Relaxed structures from a DFT study of Si on O's site in LiTaO3 (R3c)

They can include metastable forms and reference structures, such as a clean host or a free molecule. Learned potentials proposed many of the starting structures, and made any amorphous part.

A periodic cell (Li16O47SiTa16, charge -2), relaxed in r2SCAN:
80
Lattice="5.1374 -8.8982 0 -5.1374 -8.8982 0 -5.1374 -2.9661 -9.201" pbc="T T T"
Li -5.024 -11.822 -9.18
Li -7.668 -7.36 -9.193
Ta -5.151 -14.795 -8.469
Ta -7.621 -10.391 -8.516
Ta -5.093 -6.004 -8.456
Ta -2.399 -10.438 -8.253
O -1.477 -12.081 -7.779
O -1.869 -8.552 -7.818
O -4.111 -19.609 -7.626
O -4.405 -4.476 -7.572
Li -4.976 -17.864 -7.512
O -4.114 -16.148 -7.546
O -1.632 -15.086 -7.519
O -4.451 -13.286 -7.503
O -6.654 -11.721 -7.523
O -4.151 -10.577 -7.456
O -7.027 -8.88 -7.482
O -6.723 -14.97 -7.446
O -4.113 -7.259 -7.449
Li -2.555 -13.444 -6.903
Li -5.078 -8.87 -6.801
Li -2.58 -4.5 -6.786
Ta -0.033 -11.906 -6.309
Ta -2.592 -16.337 -6.178
Ta -5.147 -11.855 -6.173
Ta -2.385 -7.556 -6.142
Si -1.342 -10.027 -5.776
O -3.568 -17.657 -5.219
O -3.224 -14.793 -5.22
O -1.025 -13.269 -5.218
O -6.165 -13.139 -5.197
O -5.769 -10.312 -5.195
O -6.118 -7.585 -5.159
O -3.17 -5.901 -5.207
O -3.575 -3.177 -5.226
O -3.563 -12.138 -5.141
O -3.703 -8.603 -5.139
O -0.86 -7.245 -5.029
Li -5.054 -5.958 -4.721
Li -5.073 -14.641 -4.456
Li 2.478 -10.442 -4.514
Li -2.966 -10.571 -4.218
Ta -0.056 -8.842 -3.959
Ta -2.503 -13.401 -3.897
Ta -2.608 -4.5 -3.907
Ta -5.185 -8.853 -3.845
O -1.992 -2.889 -2.978
O -1.683 -17.938 -2.875
O -4.193 -13.578 -2.903
O 0.883 -13.554 -2.917
O -1.954 -11.826 -2.913
O -4.18 -10.209 -2.866
O 0.968 -10.157 -2.941
O -1.656 -9.109 -2.881
O 0.654 -7.352 -2.903
O -1.595 -14.701 -2.827
O -4.489 -7.364 -2.847
O -1.591 -5.71 -2.839
Li 0.019 -11.821 -2.376
Li -2.53 -7.409 -2.283
Li -0.077 -2.978 -2.236
Li 2.517 -7.448 -2.059
Ta 0.01 -14.815 -1.563
Ta 2.566 -10.372 -1.578
Ta 0.086 -5.968 -1.571
Ta -2.552 -10.387 -1.545
O -0.901 -1.79 -0.708
O -0.615 -13.257 -0.63
O -3.524 -11.746 -0.605
O 1.567 -11.688 -0.616
O -0.904 -10.549 -0.589
O -3.206 -8.848 -0.648
O 1.994 -8.85 -0.564
O -0.977 -7.309 -0.647
O 1.659 -6.235 -0.569
O -3.477 -6.097 -0.565
O -0.606 -4.449 -0.593
O -0.919 -16.118 -0.492
Li 2.57 -4.512 -0.025
Li 0.012 -0.094 -0.015

A periodic cell (Li16O47SiTa16), relaxed in r2SCAN:
80
Lattice="5.1374 -8.8982 0 -5.1374 -8.8982 0 -5.1374 -2.9661 -9.201" pbc="T T T"
Li -2.559 -7.411 -9.129
Li -0.004 -11.822 -8.979
Ta -2.588 -10.36 -8.578
Ta -5.134 -14.831 -8.493
Ta -7.728 -10.356 -8.477
Ta -5.095 -5.852 -8.423
O -4.497 -13.289 -7.564
O -4.204 -19.43 -7.508
O -4.107 -16.157 -7.539
O -6.768 -15.024 -7.516
O -1.659 -14.979 -7.479
O -6.747 -11.712 -7.514
O -4.193 -10.573 -7.472
O -6.991 -8.824 -7.548
O -1.955 -8.849 -7.488
O -4.115 -7.196 -7.479
O -1.627 -11.577 -7.423
O -4.574 -4.36 -7.417
Li -5.144 -17.758 -7.036
Li -2.563 -13.247 -6.92
Li -5.086 -8.867 -6.918
Li -2.681 -4.383 -6.788
Ta -2.471 -16.298 -6.281
Ta -5.213 -11.916 -6.211
Ta -2.511 -7.388 -6.16
Ta -0.101 -11.666 -6.02
Li -2.88 -10.418 -5.974
O -3.427 -17.745 -5.291
O -3.575 -12.212 -5.273
O -3.562 -8.723 -5.25
O -3.31 -14.928 -5.167
O -1.083 -13.274 -5.163
O -6.176 -13.22 -5.218
O -5.733 -10.354 -5.196
O -6.045 -7.625 -5.215
O -0.862 -7.612 -5.214
O -3.198 -5.882 -5.181
O -3.463 -3.148 -5.152
Li -5.105 -5.929 -4.642
Li -7.601 -10.449 -4.532
Li -0.097 -5.915 -4.483
Si -1.331 -10.732 -4.207
Ta -2.603 -13.539 -3.985
Ta 0.327 -8.84 -4.01
Ta -5.085 -8.916 -3.878
Ta -2.613 -4.399 -3.891
O -1.554 -9.362 -3.103
O -1.894 -11.835 -2.982
O -1.566 -17.97 -2.884
O -1.591 -14.728 -2.883
O -4.228 -13.533 -2.88
O 0.907 -13.534 -2.889
O -4.132 -10.227 -2.854
O 1.183 -10.133 -2.855
O -4.439 -7.362 -2.928
O -1.574 -5.737 -2.895
O -1.861 -2.911 -2.884
O 0.612 -7.335 -2.843
Li -5.109 -11.874 -2.319
Li -2.492 -7.412 -2.349
Li 2.562 -7.435 -2.255
Li 0.093 -11.867 -2.169
Ta 0.015 -14.843 -1.604
Ta 2.647 -10.4 -1.558
Ta -0.043 -5.865 -1.564
Ta -2.608 -10.384 -1.544
O -0.903 -10.607 -0.657
O -3.172 -8.83 -0.652
O -0.977 -16.152 -0.594
O -0.628 -13.303 -0.625
O -3.53 -11.705 -0.562
O 1.602 -11.699 -0.608
O 1.95 -8.846 -0.601
O -1.009 -7.251 -0.62
O -3.494 -6.128 -0.606
O 1.637 -6.092 -0.597
O -0.662 -4.362 -0.554
O -0.851 -1.625 -0.558
Li 0.002 -8.896 -0.091
Li -2.567 -4.439 -0.026

A periodic cell (Li16O47SiTa16, charge +2), relaxed in r2SCAN:
80
Lattice="5.1374 -8.8982 0 -5.1374 -8.8982 0 -5.1374 -2.9661 -9.201" pbc="T T T"
Li -2.598 -16.307 -9.169
Li -5.201 -11.877 -9.143
Ta -5.128 -14.799 -8.485
Ta -2.583 -10.569 -8.519
Ta -5.123 -6.039 -8.52
Ta -7.69 -10.339 -8.449
Li -5.043 -17.609 -8.254
O -4.334 -4.42 -7.719
O -1.55 -11.881 -7.578
O -4.039 -7.307 -7.553
O -4.073 -16.113 -7.527
O -6.755 -15.139 -7.493
O -4.54 -13.275 -7.495
O -6.735 -11.678 -7.471
O -4.179 -10.595 -7.457
O -7.038 -8.832 -7.489
O -1.55 -14.989 -7.444
O -4.289 -19.24 -7.324
O -1.571 -9.17 -7.167
Li -7.581 -13.393 -6.971
Li -5.088 -8.879 -6.865
Li -2.664 -13.412 -6.841
Ta 0.046 -12.33 -6.23
Si -0.407 -9.914 -6.161
Ta -2.573 -16.296 -6.143
Ta -5.156 -11.846 -6.143
Ta -2.559 -7.365 -6.083
O -3.238 -14.75 -5.208
O -6.182 -13.182 -5.203
O -3.516 -12.073 -5.169
O -5.808 -10.327 -5.18
O -3.572 -8.74 -5.2
O -6.033 -7.606 -5.194
O -3.292 -5.858 -5.206
O -3.543 -3.172 -5.18
O -3.456 -17.556 -5.058
O -1.034 -13.324 -5.118
O -1.002 -7.444 -5.027
Li 2.518 -10.401 -4.587
Li -0.024 -14.909 -4.522
Li -5.129 -14.758 -4.54
Li -2.753 -10.388 -4.398
Ta -5.173 -8.891 -3.889
Ta -2.561 -4.467 -3.851
Ta -2.632 -13.339 -3.83
Ta 0.029 -8.809 -3.81
O -1.637 -17.985 -2.854
O -1.623 -14.68 -2.852
O 0.903 -13.541 -2.881
O -1.928 -11.811 -2.917
O -4.13 -10.195 -2.91
O 0.988 -10.228 -2.937
O -1.639 -9.155 -2.938
O -4.488 -7.357 -2.902
O 0.695 -7.266 -2.857
O -1.922 -2.915 -2.925
O -4.255 -13.52 -2.85
O -1.596 -5.75 -2.842
Li -5.132 -11.819 -2.261
Li -0.018 -11.825 -2.304
Li -2.56 -7.435 -2.265
Li 2.581 -7.422 -2.288
Ta -0.026 -14.835 -1.662
Ta -2.595 -10.368 -1.56
Ta 2.577 -10.439 -1.62
Ta 0.038 -5.945 -1.53
O -3.578 -11.744 -0.681
O 1.541 -11.709 -0.623
O -0.95 -10.598 -0.58
O 1.895 -8.887 -0.593
O -3.217 -8.832 -0.579
O -1.046 -7.239 -0.56
O -0.682 -4.43 -0.574
O -0.942 -1.757 -0.639
O -1.006 -16.127 -0.544
O -0.633 -13.372 -0.515
O -3.588 -6.136 -0.504
O 1.643 -6.143 -0.484
Li -0.024 -0.092 -0.081
Li -2.574 -13.289 -0.021

A periodic cell (Li16O47SiTa16, charge +4), relaxed in r2SCAN:
80
Lattice="5.1374 -8.8982 0 -5.1374 -8.8982 0 -5.1374 -2.9661 -9.201" pbc="T T T"
Li -7.69 -16.297 -9.176
Li -2.607 -16.29 -9.173
Li -5.14 -11.863 -9.175
Ta -7.661 -10.335 -8.543
Ta -2.65 -10.333 -8.534
Ta -5.129 -5.976 -8.509
Ta -5.153 -14.803 -8.354
O -4.244 -19.344 -7.504
O -1.592 -15.021 -7.474
O -1.659 -11.701 -7.47
O -6.746 -11.643 -7.493
O -4.255 -10.574 -7.521
O -1.957 -8.867 -7.528
O -7.054 -8.817 -7.529
O -4.124 -7.278 -7.515
O -4.395 -4.464 -7.471
O -4.114 -16.114 -7.444
O -6.775 -15.04 -7.405
O -4.512 -13.272 -7.433
Li -5.184 -17.655 -7.029
Li -2.623 -13.383 -6.947
Li -7.622 -13.345 -6.899
Li -5.147 -8.893 -6.881
Ta 0.003 -11.836 -6.585
Ta -2.525 -16.357 -6.19
Ta -5.138 -11.783 -6.172
Ta -2.646 -7.448 -6.174
O -0.92 -7.788 -5.251
O -3.55 -17.649 -5.174
O -3.163 -14.747 -5.224
O -6.225 -13.13 -5.223
O -5.81 -10.295 -5.194
O -3.602 -8.765 -5.195
O -6.051 -7.609 -5.185
O -0.889 -13.065 -5.1
O -3.534 -12.034 -5.143
O -3.206 -5.936 -5.136
O -3.643 -3.152 -5.109
Li -5.168 -14.815 -4.816
Li -7.698 -10.392 -4.635
Li -5.143 -5.937 -4.637
Li -2.665 -10.349 -4.509
Si -0.018 -11.831 -4.021
Ta -2.621 -13.401 -3.927
Ta -5.16 -8.878 -3.866
Ta 0.022 -8.82 -3.898
Ta -2.514 -4.451 -3.903
O -1.575 -11.81 -3.054
O 0.816 -10.52 -3.057
O 0.735 -13.197 -3.049
O -1.621 -9.145 -2.957
O -1.662 -18.03 -2.876
O -1.592 -14.638 -2.891
O -4.212 -13.525 -2.889
O -4.103 -10.19 -2.889
O 0.659 -7.394 -2.883
O -4.531 -7.326 -2.892
O -1.591 -5.776 -2.898
O -1.927 -2.934 -2.884
Li -5.113 -11.818 -2.326
Li -2.603 -7.414 -2.332
Li 2.588 -7.428 -2.281
Li 0.013 -11.858 -1.705
Ta -0.062 -14.795 -1.564
Ta -2.528 -10.353 -1.571
Ta -0.022 -5.892 -1.594
Ta 2.587 -10.428 -1.545
O -3.554 -11.699 -0.652
Li -5.136 -8.874 -0.744
O 1.908 -8.856 -0.651
O -3.507 -6.1 -0.657
O -1.021 -16.115 -0.619
O -3.182 -8.844 -0.631
O -1.005 -7.239 -0.613
O 1.621 -6.123 -0.613
O -0.661 -4.398 -0.594
O -0.935 -1.682 -0.586
O -0.628 -13.278 -0.54
O 1.549 -11.675 -0.543
O -0.928 -10.594 -0.546

A periodic cell (Li16O47SiTa16, charge -1, atomic moments summing to 0.6 μB), relaxed in r2SCAN:
80
Lattice="5.1374 -8.8982 0 -5.1374 -8.8982 0 -5.1374 -2.9661 -9.201" pbc="T T T"
Li -7.66 -7.371 -9.176
Li -2.58 -7.48 -9.054
Ta -5.154 -14.801 -8.457
Ta -7.623 -10.393 -8.515
Ta -5.098 -5.993 -8.479
Ta -2.442 -10.597 -8.325
Li -4.923 -17.808 -8.026
O -1.495 -12.185 -7.828
O -4.136 -19.617 -7.676
O -4.383 -4.475 -7.574
O -4.103 -16.144 -7.537
O -1.598 -15.101 -7.508
O -6.762 -15.02 -7.451
O -4.48 -13.302 -7.474
O -6.643 -11.718 -7.531
O -7.028 -8.886 -7.475
O -4.037 -7.269 -7.51
O -4.136 -10.589 -7.424
O -1.705 -8.812 -7.415
Li -2.564 -13.5 -6.871
Li -5.053 -8.854 -6.839
Li -2.571 -4.419 -6.818
Ta -0.056 -11.916 -6.342
Ta -2.594 -16.345 -6.166
Ta -5.156 -11.847 -6.148
Si -1.227 -9.856 -6.008
Ta -2.495 -7.375 -6.036
O -3.533 -17.63 -5.166
O -3.21 -14.77 -5.231
O -6.191 -13.153 -5.202
O -1.061 -13.193 -5.224
O -5.809 -10.317 -5.179
O -3.693 -8.641 -5.178
O -6.096 -7.579 -5.159
O -3.281 -5.877 -5.158
O -3.572 -3.203 -5.24
O -3.572 -12.086 -5.114
O -0.895 -7.217 -5.024
Li -0.029 -14.804 -4.66
Li 2.423 -10.436 -4.563
Li -5.071 -14.635 -4.448
Li -2.879 -10.39 -4.336
Ta -0.075 -8.85 -3.992
Ta -2.541 -13.356 -3.889
Ta -5.205 -8.864 -3.852
Ta -2.607 -4.433 -3.871
O -1.965 -2.862 -2.973
O -1.585 -14.691 -2.863
O -4.196 -13.569 -2.888
O 0.88 -13.514 -2.867
O -1.909 -11.814 -2.931
O -4.164 -10.209 -2.899
O 0.993 -10.164 -2.926
O -1.659 -9.138 -2.924
O -4.483 -7.368 -2.851
O 0.648 -7.351 -2.898
O -1.664 -17.921 -2.831
O -1.601 -5.681 -2.837
Li 0.007 -11.773 -2.324
Li -2.515 -7.42 -2.271
Li -0.046 -2.968 -2.231
Li 2.503 -7.43 -2.137
Ta -0.006 -14.821 -1.607
Ta -2.565 -10.404 -1.574
Ta 2.544 -10.388 -1.59
Ta 0.1 -5.98 -1.554
O -3.173 -8.853 -0.672
O -0.986 -7.305 -0.657
O -0.904 -1.807 -0.719
O -3.537 -11.753 -0.636
O 1.548 -11.701 -0.613
O -0.913 -10.601 -0.6
O 1.936 -8.868 -0.56
O -0.606 -4.461 -0.581
O -0.944 -16.111 -0.469
O -0.645 -13.352 -0.515
O 1.677 -6.222 -0.511
O -3.524 -6.099 -0.531
Li -5.089 -9.001 -0.052
Li 0.028 -8.901 0

A periodic cell (Li16O47SiTa16, charge +1, atomic moments summing to 0.6 μB), relaxed in r2SCAN:
80
Lattice="5.1374 -8.8982 0 -5.1374 -8.8982 0 -5.1374 -2.9661 -9.201" pbc="T T T"
Li -2.578 -16.306 -9.15
Li -5.2 -11.893 -9.16
Ta -5.114 -14.822 -8.467
Ta -2.593 -10.569 -8.547
Ta -7.661 -10.382 -8.472
Ta -5.143 -6.042 -8.51
Li -5.014 -17.811 -8.038
O -1.565 -11.878 -7.662
O -4.37 -4.456 -7.686
O -4.174 -19.577 -7.59
O -4.092 -16.164 -7.531
O -6.767 -15.129 -7.497
O -1.595 -15.043 -7.486
O -4.496 -13.315 -7.481
O -6.658 -11.724 -7.523
O -4.179 -10.595 -7.472
O -7.043 -8.866 -7.466
O -4.058 -7.31 -7.543
O -1.663 -9.154 -7.155
Li -7.585 -13.384 -6.976
Li -5.09 -8.889 -6.852
Li -2.578 -13.409 -6.837
Ta 0.136 -12.152 -6.284
Ta -5.149 -11.85 -6.156
Ta -2.598 -16.338 -6.147
Ta -2.575 -7.329 -6.077
Si -1.013 -10 -5.815
O -3.197 -14.749 -5.224
O -6.161 -13.189 -5.205
O -0.987 -13.222 -5.201
O -3.517 -12.076 -5.18
O -5.792 -10.331 -5.183
O -3.601 -8.701 -5.181
O -6.06 -7.604 -5.181
O -3.3 -5.827 -5.202
O -3.474 -3.137 -5.181
O -3.53 -17.571 -5.087
O -1.003 -7.417 -5.047
Li 2.5 -10.356 -4.596
Li -5.09 -14.762 -4.533
Li -0.05 -14.842 -4.53
Li -2.874 -10.419 -4.307
Ta -2.58 -13.327 -3.877
Ta -5.18 -8.867 -3.873
Ta -2.547 -4.447 -3.852
Ta -0.011 -8.825 -3.776
O -1.918 -11.772 -2.95
O -1.664 -17.972 -2.867
O -1.561 -14.652 -2.897
O -4.199 -13.508 -2.88
O 0.925 -13.52 -2.879
O -4.151 -10.188 -2.892
O 0.968 -10.239 -2.937
O -4.486 -7.354 -2.888
O 0.7 -7.227 -2.911
O -1.58 -5.731 -2.853
O -1.907 -2.9 -2.916
O -1.634 -9.074 -2.808
Li -2.554 -16.276 -2.324
Li -0.013 -11.829 -2.297
Li -5.113 -11.837 -2.249
Li -2.554 -7.421 -2.23
Ta 0.008 -14.815 -1.624
Ta -2.579 -10.382 -1.551
Ta 2.584 -10.432 -1.611
Ta 0.056 -5.943 -1.557
O -3.584 -11.745 -0.665
O 1.548 -11.707 -0.618
O -0.942 -10.627 -0.565
O 1.865 -8.87 -0.634
O -3.188 -8.842 -0.622
O -0.981 -7.256 -0.615
O -0.666 -4.411 -0.612
O -0.947 -1.73 -0.629
O -0.993 -16.104 -0.549
O -0.639 -13.364 -0.523
O -3.538 -6.122 -0.527
O 1.671 -6.121 -0.522
Li -2.575 -13.287 -0.004
Li -5.098 -8.933 0

A periodic cell (Li16O47SiTa16, charge +3, atomic moments summing to 0.7 μB), relaxed in r2SCAN:
80
Lattice="5.1374 -8.8982 0 -5.1374 -8.8982 0 -5.1374 -2.9661 -9.201" pbc="T T T"
Li -2.622 -16.309 -9.176
Li -5.177 -11.894 -9.134
Ta -5.144 -14.795 -8.486
Ta -2.584 -10.539 -8.518
Ta -7.656 -10.348 -8.485
Ta -5.14 -6.044 -8.501
Li -5.012 -17.595 -8.347
O -4.345 -4.442 -7.632
O -4.094 -16.125 -7.542
O -6.765 -15.126 -7.488
O -4.536 -13.273 -7.5
O -1.522 -11.795 -7.492
O -6.734 -11.68 -7.47
O -7.063 -8.843 -7.49
O -4.054 -7.306 -7.531
O -1.581 -15.013 -7.439
O -4.17 -10.586 -7.449
O -4.317 -19.247 -7.347
O -1.536 -9.086 -7.21
Li -7.568 -13.389 -6.942
Li -2.657 -13.397 -6.84
Li -5.107 -8.891 -6.849
Ta -2.601 -16.301 -6.163
Ta 0.064 -12.287 -6.223
Si -0.353 -9.783 -6.237
Ta -5.152 -11.851 -6.149
Ta -2.573 -7.364 -6.09
O -3.599 -17.627 -5.173
O -3.246 -14.775 -5.196
O -6.177 -13.185 -5.201
O -3.51 -12.086 -5.172
O -5.806 -10.335 -5.181
O -3.583 -8.738 -5.206
O -6.093 -7.637 -5.183
O -3.268 -5.867 -5.188
O -3.528 -3.162 -5.166
O -1.019 -13.306 -5.135
O -0.981 -7.528 -5.05
Li -5.144 -14.777 -4.579
Li 2.52 -10.389 -4.595
Li -5.169 -6.028 -4.54
Li -2.758 -10.387 -4.4
Ta -5.182 -8.907 -3.888
Ta -2.628 -13.34 -3.837
Ta 0.025 -8.81 -3.755
Ta -2.544 -4.464 -3.843
O -1.65 -17.997 -2.858
O -1.613 -14.683 -2.875
O 0.918 -13.537 -2.886
O -1.938 -11.812 -2.916
O -4.134 -10.199 -2.904
O 0.989 -10.226 -2.914
O -1.647 -9.145 -2.915
O -4.496 -7.359 -2.922
O -1.905 -2.923 -2.897
O -4.243 -13.542 -2.839
O 0.713 -7.321 -2.818
O -1.568 -5.764 -2.85
Li -2.523 -16.321 -2.269
Li -5.117 -11.819 -2.265
Li -0.018 -11.838 -2.289
Li -2.58 -7.431 -2.289
Ta -0.022 -14.833 -1.689
Ta 2.593 -10.448 -1.6
Ta -2.606 -10.378 -1.549
Ta 0.039 -5.924 -1.525
O -3.597 -11.739 -0.653
O -1.008 -16.114 -0.555
O 1.544 -11.701 -0.614
O -0.953 -10.599 -0.583
O 1.927 -8.884 -0.559
O -3.231 -8.847 -0.565
O -1.03 -7.25 -0.563
O -0.689 -4.436 -0.556
O -0.935 -1.742 -0.596
O -0.622 -13.363 -0.537
O -3.58 -6.15 -0.525
O 1.642 -6.132 -0.473
Li -5.162 -8.952 -0.118
Li -2.557 -13.286 -0.022

A periodic cell (Li16O47SiTa16, charge +6), relaxed in r2SCAN:
80
Lattice="5.1374 -8.8982 0 -5.1374 -8.8982 0 -5.1374 -2.9661 -9.201" pbc="T T T"
Li -2.668 -16.259 -9.197
Li -2.593 -7.434 -9.124
Ta -7.717 -10.421 -8.883
Ta -5.121 -6.065 -8.56
Ta -5.253 -14.827 -8.456
Ta -2.626 -10.324 -8.426
Li -5.128 -17.792 -7.638
O -1.65 -15.094 -7.459
O -4.669 -13.223 -7.458
O -1.939 -8.832 -7.462
O -4.141 -7.284 -7.481
O -4.377 -4.54 -7.456
O -4.193 -16.099 -7.432
O -6.811 -15.066 -7.395
O -1.521 -11.6 -7.366
O -4.26 -10.547 -7.413
O -4.108 -19.414 -7.276
O -6.97 -11.52 -7.315
O -7.233 -9.057 -7.291
Li -2.666 -13.3 -7.037
Li -5.191 -8.858 -6.894
Li -7.595 -13.415 -6.83
Ta 0.044 -12.122 -6.412
Ta -2.595 -16.207 -6.22
Ta -5.15 -11.848 -6.168
Si -7.829 -10.349 -6.188
Ta -2.611 -7.463 -6.127
O -6.258 -10.34 -5.261
O -3.459 -2.806 -5.254
O -3.488 -17.953 -5.209
O -3.291 -14.78 -5.173
O -6.216 -13.133 -5.176
O -0.978 -13.097 -5.151
O -3.701 -8.749 -5.183
O -3.58 -12.032 -5.137
O -0.952 -7.771 -5.123
O -6.16 -7.604 -5.144
O -3.197 -5.884 -5.145
Li -5.247 -14.829 -5.044
Li 0.01 -14.812 -4.569
Li -2.837 -10.332 -4.444
Ta -2.608 -13.352 -3.886
Li 2.552 -10.408 -3.905
Ta -5.258 -8.833 -3.854
Ta 0.118 -8.79 -3.772
Ta -2.531 -4.473 -3.801
O -1.58 -9.225 -2.991
O -1.616 -14.658 -2.892
O 0.891 -13.546 -2.91
O -1.944 -11.836 -2.9
O -4.174 -10.189 -2.94
Li -2.589 -7.487 -2.912
O -1.584 -5.797 -2.863
O -4.23 -13.512 -2.831
O 0.99 -10.206 -2.8
O -4.571 -7.388 -2.847
O 0.745 -7.363 -2.828
O -1.982 -2.944 -2.779
O -1.643 -18.035 -2.731
Li -5.177 -11.785 -2.39
Li 0.006 -11.841 -2.336
Li 2.627 -7.421 -2.146
Ta -0.096 -14.75 -1.617
Ta -2.578 -10.464 -1.641
Ta 0.042 -5.853 -1.607
Ta 2.52 -10.416 -1.391
Li -5.268 -8.879 -0.752
O -3.324 -8.884 -0.661
O -1.045 -16.069 -0.554
O -0.706 -13.278 -0.552
O -3.626 -11.748 -0.634
O -0.972 -7.318 -0.623
O 1.504 -11.708 -0.473
O -1.022 -10.559 -0.54
O -3.583 -6.06 -0.501
O 1.594 -6.134 -0.535
O -0.743 -4.484 -0.521
O -0.955 -1.706 -0.467
O 1.93 -8.864 -0.449
Li 0.04 -8.941 -0.043

A periodic cell (Li16O47SiTa16, charge +5, atomic moments summing to 0.5 μB), relaxed in r2SCAN:
80
Lattice="5.1374 -8.8982 0 -5.1374 -8.8982 0 -5.1374 -2.9661 -9.201" pbc="T T T"
Li -7.676 -16.292 -9.172
Li -2.634 -16.289 -9.178
Li -5.135 -11.875 -9.168
Ta -7.654 -10.327 -8.539
Ta -2.634 -10.346 -8.524
Ta -5.133 -6.027 -8.545
Ta -5.147 -14.802 -8.347
O -4.338 -4.462 -7.553
O -4.238 -19.363 -7.509
O -1.568 -15.01 -7.469
O -1.642 -11.736 -7.487
O -6.746 -11.639 -7.487
O -4.25 -10.574 -7.518
O -1.957 -8.888 -7.498
O -7.047 -8.812 -7.523
O -4.117 -7.279 -7.524
O -4.101 -16.111 -7.443
O -6.768 -15.06 -7.404
O -4.52 -13.271 -7.421
Li -5.17 -17.664 -7.03
Li -2.635 -13.393 -6.957
Li -7.573 -13.368 -6.935
Li -5.142 -8.887 -6.865
Ta 0.047 -11.916 -6.658
Ta -2.521 -16.359 -6.189
Ta -5.135 -11.76 -6.18
Ta -2.645 -7.448 -6.169
O -3.571 -17.638 -5.175
O -3.134 -14.722 -5.23
O -6.238 -13.124 -5.232
O -5.818 -10.291 -5.191
O -3.614 -8.751 -5.19
O -0.927 -7.766 -5.23
O -6.053 -7.605 -5.18
O -3.224 -5.907 -5.156
O -0.859 -12.968 -5.097
O -3.54 -12.024 -5.132
O 1.397 -11.99 -5.086
Li -5.149 -14.807 -4.871
Li -7.712 -10.379 -4.628
Li -5.151 -5.952 -4.622
Li -2.724 -10.332 -4.476
Ta -2.657 -13.39 -3.913
Si 0.022 -11.954 -3.937
Ta -5.173 -8.874 -3.861
Ta 0.02 -8.777 -3.871
Ta -2.476 -4.484 -3.905
O -1.543 -11.812 -3.075
O 0.734 -10.539 -3.121
O 0.757 -13.236 -3.017
O -1.627 -9.136 -2.956
O -1.683 -18.033 -2.884
O -1.584 -14.611 -2.899
O -4.228 -13.518 -2.883
O -4.101 -10.184 -2.894
O 0.684 -7.369 -2.874
O -4.543 -7.326 -2.884
O -1.584 -5.787 -2.899
O -1.961 -2.93 -2.899
Li -2.529 -16.318 -2.274
Li -5.12 -11.804 -2.349
Li -2.62 -7.418 -2.329
Li -0.006 -11.837 -1.666
Ta -0.063 -14.797 -1.554
Ta -2.533 -10.341 -1.561
Ta -0.006 -5.911 -1.572
Ta 2.604 -10.426 -1.536
Li -5.129 -8.869 -0.758
O -3.557 -11.714 -0.68
O 1.904 -8.857 -0.651
O -3.506 -6.107 -0.65
O -1.03 -16.118 -0.62
O -3.182 -8.841 -0.627
O -0.997 -7.246 -0.611
O 1.626 -6.116 -0.597
O -0.688 -4.406 -0.604
O -0.927 -1.683 -0.595
O -0.622 -13.279 -0.533
O 1.541 -11.665 -0.549
O -0.939 -10.592 -0.531

A periodic cell (Li16O47SiTa16, charge +4), relaxed in r2SCAN:
80
Lattice="5.1374 -8.8982 0 -5.1374 -8.8982 0 -5.1374 -2.9661 -9.201" pbc="T T T"
Li -5.153 -11.898 -9.113
Li -5.087 -17.677 -8.472
Ta -5.171 -14.817 -8.48
Ta -2.576 -10.489 -8.487
Ta -7.677 -10.356 -8.49
Ta -5.161 -5.981 -8.476
O -4.195 -16.214 -7.53
O -6.795 -15.135 -7.494
O -4.543 -13.295 -7.502
O -6.758 -11.684 -7.466
O -1.543 -11.74 -7.467
O -4.184 -10.592 -7.457
O -7.098 -8.844 -7.496
O -4.116 -7.312 -7.493
O -4.427 -4.421 -7.506
O -4.352 -19.204 -7.366
O -1.651 -15.031 -7.434
O -1.523 -9.044 -7.301
Li -7.617 -13.389 -6.886
Li -5.176 -8.939 -6.852
Li -2.646 -13.327 -6.849
Ta -2.605 -16.272 -6.205
Ta 0.04 -12.077 -6.211
Ta -5.168 -11.869 -6.162
Si -0.182 -9.357 -6.187
Ta -2.656 -7.429 -6.175
O -3.794 -17.727 -5.319
O -0.878 -7.898 -5.266
O -3.27 -14.798 -5.191
O -6.17 -13.215 -5.206
O -1.018 -13.174 -5.153
O -3.527 -12.096 -5.176
O -5.826 -10.351 -5.189
O -3.616 -8.773 -5.221
O -6.178 -7.674 -5.169
O -3.168 -5.956 -5.159
O -3.514 -3.183 -5.17
Li -0.04 -14.899 -4.596
Li 2.514 -10.396 -4.633
Li -0.026 -5.936 -4.618
Li -2.73 -10.401 -4.439
Ta -5.201 -8.949 -3.877
Ta -2.64 -13.326 -3.844
Ta -2.514 -4.456 -3.836
Ta 0.02 -8.872 -3.612
O -4.507 -7.382 -2.959
O -1.682 -18.03 -2.865
O -1.605 -14.686 -2.934
O 0.928 -13.552 -2.932
O -1.972 -11.805 -2.894
O 0.976 -10.287 -2.863
O -4.151 -10.213 -2.882
O -1.676 -9.098 -2.866
O -1.532 -5.801 -2.88
O -1.898 -2.947 -2.852
O -4.237 -13.567 -2.826
O 0.727 -7.376 -2.785
Li -5.118 -11.844 -2.301
Li -2.616 -7.397 -2.267
Li -2.498 -16.325 -2.218
Li -0.045 -11.906 -2.244
Ta -0.019 -14.841 -1.753
Ta -2.629 -10.389 -1.512
Ta 2.59 -10.45 -1.544
Ta 0.014 -5.897 -1.49
O -1.024 -16.09 -0.592
O -0.61 -13.343 -0.608
O -3.618 -11.733 -0.586
O 1.558 -11.715 -0.569
O -0.968 -10.604 -0.577
O -1.036 -7.252 -0.558
O -3.578 -6.177 -0.582
O -3.271 -8.867 -0.534
O 1.955 -8.878 -0.544
O 1.629 -6.11 -0.466
O -0.697 -4.418 -0.524
O -0.923 -1.718 -0.547
Li -0.053 -17.791 -0.14
Li -2.536 -13.299 -0.116
Li 2.487 -13.384 -0.024
